Relaxed structures: BaNi3P2

Films of BaNi3P2 with (100) faces were cut to different thicknesses. Each has the bulk's composition, and bare surfaces. Indices refer to the conventional cell of the ordered crystal (C2/m). The in-plane lattice was held at the bulk's, and all atoms relaxed.

BaNi3P2 (C2/m), relaxed in PBEsol:
{"group": "C2/m", "cell": {"a": 14.278, "b": 3.712, "c": 7.811, "beta": 112.45}, "sites": [["Ba", "4i", 0.1439, 0, 0.0581], ["Ni", "4i", 0.0491, 0, 0.3946], ["Ni", "4i", 0.09, 0.5, 0.6448], ["Ni", "4i", 0.1864, 0.5, 0.4478], ["P", "4i", 0.0272, 0.5, 0.2402], ["P", "4i", 0.1857, 0, 0.6503]]}

BaNi3P2 (C2/m), relaxed in r2SCAN+rVV10:
{"group": "C2/m", "cell": {"a": 14.329, "b": 3.727, "c": 7.897, "beta": 112.4}, "sites": [["Ba", "4i", 0.142, 0, 0.0564], ["Ni", "4i", 0.0506, 0, 0.3983], ["Ni", "4i", 0.0907, 0.5, 0.6428], ["Ni", "4i", 0.187, 0.5, 0.448], ["P", "4i", 0.0274, 0.5, 0.2466], ["P", "4i", 0.1865, 0, 0.6515]]}

The (100) surface of BaNi3P2 (C2/m), 6.6 Å film, relaxed in r2SCAN:
12
Lattice="3.7435 0 0 0 7.9399 0 0 0 17.9208" pbc="T T F"
Ba 1.872 5.182 6.709
P 1.872 1.19 7.117
Ni 0 0.009 7.3
Ni 0 2.374 7.285
P 0 3.793 8.947
Ni 1.872 2.537 8.951
P 0 6.547 8.974
Ni 1.872 7.803 8.969
Ni 0 0.026 10.636
Ni 0 2.391 10.621
P 1.872 1.21 10.804
Ba 1.872 5.157 11.212

The (100) surface of BaNi3P2 (C2/m), 6.6 Å film, relaxed in PBEsol:
12
Lattice="3.7116 0 0 0 7.811 0 0 0 17.9208" pbc="T T F"
Ba 1.856 5.088 6.672
P 1.856 1.179 7.168
Ni 0 2.371 7.336
Ni 0 7.797 7.338
Ni 1.856 2.578 8.959
P 0 3.878 8.958
P 0 6.293 8.962
Ni 1.856 7.594 8.962
Ni 0 2.374 10.583
Ni 0 7.8 10.585
P 1.856 1.182 10.753
Ba 1.856 5.084 11.249

The (100) surface of BaNi3P2 (C2/m), 6.6 Å film, relaxed in r2SCAN+rVV10:
12
Lattice="3.7267 0 0 0 7.8964 0 0 0 17.9208" pbc="T T F"
Ba 1.863 5.148 6.678
P 1.863 1.188 7.136
Ni 0 0.003 7.319
Ni 0 2.376 7.312
Ni 1.863 2.554 8.956
P 0 3.835 8.954
P 0 6.448 8.967
Ni 1.863 7.729 8.965
Ni 0 0.011 10.609
Ni 0 2.384 10.602
P 1.863 1.198 10.785
Ba 1.863 5.135 11.243

The (100) surface of BaNi3P2 (C2/m), 13.2 Å film, relaxed in r2SCAN:
24
Lattice="3.7435 0 0 0 7.9399 0 0 0 24.5192" pbc="T T F"
P 1.872 1.046 6.57
Ni 0 2.335 6.608
Ba 1.872 5.595 6.969
Ni 0 0.383 7.834
Ni 1.872 2.288 8.369
P 0 3.398 8.503
P 0 6.808 9.354
Ni 1.872 0.011 9.571
Ni 0 1.833 10.108
Ba 1.872 4.808 10.885
P 1.872 1.299 11.359
Ni 0 7.699 11.411
Ni 1.872 7.81 13.109
P 0 6.27 13.16
Ba 0 2.761 13.634
Ni 1.872 5.736 14.411
Ni 0 7.558 14.949
P 1.872 0.762 15.165
P 1.872 4.171 16.017
Ni 0 5.281 16.15
Ni 1.872 7.186 16.685
Ba 0 1.974 17.55
Ni 1.872 5.234 17.911
P 0 6.523 17.949

The (100) surface of BaNi3P2 (C2/m), 13.2 Å film, relaxed in PBEsol:
24
Lattice="3.7116 0 0 0 7.811 0 0 0 24.5192" pbc="T T F"
P 1.856 1.042 6.637
Ni 0 2.347 6.677
Ba 1.856 5.51 6.982
Ni 0 0.361 7.858
Ni 1.856 2.3 8.424
P 0 3.431 8.562
P 0 6.639 9.37
Ni 1.856 7.805 9.565
Ni 0 1.826 10.111
Ba 1.856 4.731 10.945
P 1.856 1.282 11.354
Ni 0 7.572 11.405
Ni 1.856 7.685 13.114
P 0 6.165 13.165
Ba 0 2.716 13.574
Ni 1.856 5.62 14.408
Ni 0 7.453 14.954
P 1.856 0.807 15.149
P 1.856 4.016 15.957
Ni 0 5.146 16.096
Ni 1.856 7.086 16.661
Ba 0 1.936 17.538
Ni 1.856 5.099 17.842
P 0 6.404 17.882

The (100) surface of BaNi3P2 (C2/m), 13.2 Å film, relaxed in r2SCAN+rVV10:
24
Lattice="3.7267 0 0 0 7.8964 0 0 0 24.5192" pbc="T T F"
P 1.863 1.041 6.582
Ni 0 2.336 6.621
Ba 1.863 5.563 6.968
Ni 0 0.387 7.854
Ni 1.863 2.275 8.386
P 0 3.393 8.517
P 0 6.754 9.36
Ni 1.863 0.007 9.58
Ni 0 1.828 10.115
Ba 1.863 4.771 10.901
P 1.863 1.298 11.365
Ni 0 7.655 11.411
Ni 1.863 7.77 13.109
P 0 6.23 13.155
Ba 0 2.757 13.618
Ni 1.863 5.7 14.405
Ni 0 7.521 14.939
P 1.863 0.774 15.159
P 1.863 4.134 16.002
Ni 0 5.253 16.133
Ni 1.863 7.141 16.665
Ba 0 1.965 17.551
Ni 1.863 5.192 17.898
P 0 6.487 17.937

The (100) surface of BaNi3P2 (C2/m), 19.8 Å film, relaxed in r2SCAN:
36
Lattice="3.7435 0 0 0 7.9399 0 0 0 31.1177" pbc="T T F"
P 1.872 1.046 6.53
Ni 0 2.338 6.565
Ba 1.872 5.603 6.955
Ni 0 0.401 7.816
Ni 1.872 2.278 8.335
P 0 3.386 8.468
P 0 6.815 9.323
Ni 1.872 0.017 9.563
Ni 0 1.834 10.088
Ba 1.872 4.785 10.85
P 1.872 1.321 11.348
Ni 0 7.688 11.384
P 0 6.23 13.084
Ni 1.872 7.806 13.069
Ba 0 2.705 13.67
Ni 1.872 5.744 14.352
Ni 0 7.457 14.898
P 1.872 0.582 15.199
P 1.872 4.217 15.919
Ni 0 5.282 16.219
Ni 1.872 6.995 16.766
Ba 0 2.094 17.447
Ni 1.872 4.933 18.049
P 0 6.509 18.033
Ni 0 5.051 19.734
P 1.872 3.478 19.77
Ba 1.872 0.014 20.268
Ni 0 2.965 21.029
Ni 1.872 4.782 21.554
P 0 5.924 21.794
P 0 1.414 22.65
Ni 1.872 2.521 22.782
Ni 0 4.398 23.302
Ba 1.872 7.136 24.163
Ni 0 2.461 24.552
P 1.872 3.753 24.587

The (100) surface of BaNi3P2 (C2/m), 19.8 Å film, relaxed in PBEsol:
36
Lattice="3.7116 0 0 0 7.811 0 0 0 31.1177" pbc="T T F"
P 1.856 1.051 6.62
Ni 0 2.36 6.658
Ba 1.856 5.527 6.992
Ni 0 0.389 7.865
Ni 1.856 2.299 8.414
P 0 3.426 8.552
P 0 6.658 9.365
Ni 1.856 0.009 9.583
Ni 0 1.837 10.12
Ba 1.856 4.718 10.933
P 1.856 1.307 11.37
Ni 0 7.571 11.406
P 0 6.129 13.119
Ni 1.856 7.684 13.1
Ba 0 2.675 13.648
Ni 1.856 5.626 14.379
Ni 0 7.367 14.926
P 1.856 0.645 15.203
P 1.856 4.076 15.915
Ni 0 5.166 16.192
Ni 1.856 6.906 16.738
Ba 0 2.046 17.47
Ni 1.856 4.849 18.018
P 0 6.403 17.999
P 1.856 3.414 19.747
Ni 0 4.961 19.712
Ba 1.856 0.004 20.185
Ni 0 2.884 20.998
Ni 1.856 4.712 21.534
P 0 5.874 21.752
P 0 1.295 22.565
Ni 1.856 2.422 22.704
Ni 0 4.333 23.252
Ba 1.856 7.005 24.125
Ni 0 2.361 24.459
P 1.856 3.67 24.497

The (100) surface of BaNi3P2 (C2/m), 19.8 Å film, relaxed in r2SCAN+rVV10:
36
Lattice="3.7267 0 0 0 7.8964 0 0 0 31.1177" pbc="T T F"
P 1.863 1.032 6.556
Ni 0 2.33 6.592
Ba 1.863 5.562 6.965
Ni 0 0.394 7.847
Ni 1.863 2.257 8.367
P 0 3.373 8.495
P 0 6.753 9.343
Ni 1.863 0.004 9.585
Ni 0 1.82 10.107
Ba 1.863 4.742 10.879
P 1.863 1.31 11.364
Ni 0 7.635 11.398
P 0 6.18 13.096
Ni 1.863 7.758 13.081
Ba 0 2.699 13.667
Ni 1.863 5.703 14.363
Ni 0 7.421 14.901
P 1.863 0.599 15.197
P 1.863 4.174 15.921
Ni 0 5.248 16.216
Ni 1.863 6.966 16.754
Ba 0 2.073 17.451
Ni 1.863 4.911 18.037
P 0 6.489 18.021
Ni 0 5.034 19.72
P 1.863 3.462 19.753
Ba 1.863 0.031 20.239
Ni 0 2.953 21.011
Ni 1.863 4.769 21.533
P 0 5.916 21.775
P 0 1.4 22.623
Ni 1.863 2.516 22.751
Ni 0 4.378 23.27
Ba 1.863 7.108 24.152
Ni 0 2.443 24.525
P 1.863 3.741 24.562
